Relaxed structures: Gd2O3

Films of Gd2O3 with (0001) faces were cut to different thicknesses. Each has the bulk's composition, and bare surfaces. The in-plane lattice was held at the bulk's, and all atoms relaxed.

The (0001) surface of Gd2O3 (R-3c), 5.0 Å film, spin-polarized, relaxed in PBEsol (VASP):
10
Lattice="5.8657 0 0 -2.9329 5.0798 0 0 0 17.2385" pbc="T T F"
Gd 2.933 1.693 6.711
O -0.963 1.693 7.404
O 1.948 3.4 7.404
O -0.985 5.067 7.404
Gd 0 0 8.619
Gd 0 3.387 8.619
O 0.963 1.693 9.835
O -1.948 3.4 9.835
O 0.985 5.067 9.835
Gd 2.933 1.693 10.527

The (0001) surface of Gd2O3 (R-3c), 7.5 Å film, spin-polarized, relaxed in PBEsol (VASP):
15
Lattice="5.8657 0 0 -2.9329 5.0798 0 0 0 19.7543" pbc="T T F"
Gd 2.933 1.693 6.819
O 1.837 0.003 7.374
O 4.944 1.589 7.374
O 2.017 3.487 7.374
Gd 0 3.387 8.293
Gd 0 0 8.807
O 0.884 1.855 9.877
O -1.768 3.387 9.877
O 0.884 4.918 9.877
Gd 2.933 1.693 10.947
Gd 0 3.387 11.462
O 2.011 0.104 12.38
O 4.77 1.69 12.38
O 2.017 3.286 12.38
Gd 0 0 12.936

The (0001) surface of Gd2O3 (R-3c), 10.1 Å film, spin-polarized, relaxed in PBEsol (VASP):
20
Lattice="5.8657 0 0 -2.9329 5.0798 0 0 0 22.2701" pbc="T T F"
Gd 2.933 1.693 6.698
O 1.856 0.056 7.401
O 4.889 1.58 7.401
O 2.054 3.444 7.401
Gd 0 3.387 8.304
Gd 0 0 8.848
O 0.833 1.88 9.878
O -1.721 3.419 9.878
O 0.889 4.861 9.878
Gd 2.933 1.693 10.719
Gd 0 3.387 11.552
O 2.044 0.219 12.392
O 4.654 1.661 12.392
O 2.1 3.2 12.392
Gd 0 0 13.422
Gd 2.933 1.693 13.966
O 0.879 1.636 14.869
O -1.956 3.5 14.869
O 1.076 5.023 14.869
Gd 0 3.387 15.572
